Orthorhombic NbTiN2 from first principles

NbTiN2 was derived from NbWN2 (Pmm2; itself made from WN by substitution) by replacing W by Ti.

PBEsol: plane-wave DFT (Quantum ESPRESSO), gave the structure
SevenNet-l3i5: machine-learned potential, relaxed for itself
LDA: plane-wave DFT (VASP), relaxed for itself

Computing times, on virtual CPUs of a shared server
Method | k-points | One run
PBEsol (Quantum ESPRESSO) | 12×12×7 | 2.2 min on 1 CPU
LDA (VASP) | 12×12×7 | not given
rSCAN (VASP) | 12×12×7 | not given
SevenNet-l3i5 | n/a | under 1 s on 1 CPU
One run is the wall time to compute the 4-atom cell from scratch, at fixed geometry with those k-points, plus any analysis of its bands, orbitals and charges, which differs between methods.

The density of states is a broadened average over interpolated bands, and can be 20% or more from the value at the Fermi level itself. The Fermi velocity is from interpolated bands, which at times puts it 10 to 20% too low.

The crystal is orthorhombic (Pmm2). Its primitive cell in fractional coordinates:
a, b, c = 2.768, 2.898, 5.029 Å; α, β, γ = 90°, 90°, 90°
N 0 0.5 0.8273
N 0 0 0.3381
Nb 0.5 0 0.0042
Ti 0.5 0.5 0.4971

Formation energy (eV/atom): PBEsol gives −1.473, SevenNet-l3i5 gives −1.275, LDA gives −1.628
Volume per atom (Å³): PBEsol gives 10.08, SevenNet-l3i5 gives 10.55, LDA gives 10.03
Bulk modulus (GPa): SevenNet-l3i5 gives 239
Density of states at E_F (states/eV per atom): PBEsol gives 0.60, LDA gives 0.59
Highest phonon at Γ (cm⁻¹): SevenNet-l3i5 gives 509
Mean Fermi velocity (10⁵ m/s): PBEsol gives 2.9, LDA gives 2.9

It has no band gap in PBEsol, and the states at the Fermi level are mainly Ti d and Nb d.

A sample of this composition has been made, with a cell that fits Fm-3m (Bower et al., 2020).

At 0 K, local-orbital PBEsol in the program SIESTA finds no imaginary vibration at the zone centre.